Crystal record: Ir2SnB2 (I4/mmm)

Ir2SnB2 was built from Ir2GaB2 (I4/mmm) by replacing Ga by Sn.

Method
We optimised the atoms and lattice with plane-wave r2SCAN in VASP, keeping the symmetry. We then ran the hybrid HSE06 (VASP) and RPA@r2SCAN (VASP) on the result. For comparison we relaxed it with PBEsol (Quantum ESPRESSO).

Computing times, on virtual CPUs of a shared AMD EPYC server
Method | k-points | One run
r2SCAN (VASP) | 12×12×12 | not given
r2SCAN (GPAW) | 12×12×12 | 8.4 min on 8 CPUs
PBEsol (Quantum ESPRESSO) | 12×12×12 | not given
SCAN (VASP) | 12×12×12 | not given
OFR2 (VASP) | 12×12×12 | not given
HSE06 (VASP) | 10×10×10 | not given
RPA@r2SCAN (VASP) | n/a | not given
One run is the wall time to compute the 5-atom cell from scratch, at fixed geometry with those k-points, plus any analysis of its bands, orbitals and charges, which differs between methods. HSE06 (VASP) takes its exact exchange from every second k-point along each axis. The RPA's time for a cell covers about twenty starts of its program, on the primitive cell and several k-meshes, which count as one run.

The RPA's numerical error is about 5 meV per atom in a crystal with a clear gap and 15 in one without, or at times three times that, so it doesn't resolve smaller differences. HSE06 tends to make a metal's bands too wide and its moments too large, so a GGA is often nearer to measurement. The density of states is a broadened average over interpolated bands, and can be 20% or more from the value at the Fermi level itself.

Structure
data_Ir2SnB2
_symmetry_space_group_name_H-M 'I4/mmm'
_symmetry_Int_Tables_number 139
_cell_length_a 3.279
_cell_length_b 3.279
_cell_length_c 12.057
_cell_angle_alpha 90
_cell_angle_beta 90
_cell_angle_gamma 90
loop_
_atom_site_label
_atom_site_fract_x
_atom_site_fract_y
_atom_site_fract_z
B1 0 0.5 0.25
Sn1 0 0 0
Ir1 0 0 0.3677

Properties
Method | Formation energy (eV/atom) | Volume per atom (Å³) | Density of states at E_F (states/eV per atom)
r2SCAN | −0.084 | 12.97 | 0.29
HSE06 | n/a | n/a | 0.22
PBEsol | −0.107 | 12.71 | 0.30
RPA@r2SCAN | −0.072 | n/a | n/a

It has no band gap in r2SCAN. It has none in HSE06 either. The machine-learned potential PET-OMAD-S has no result, as it relaxes the crystal to another structure.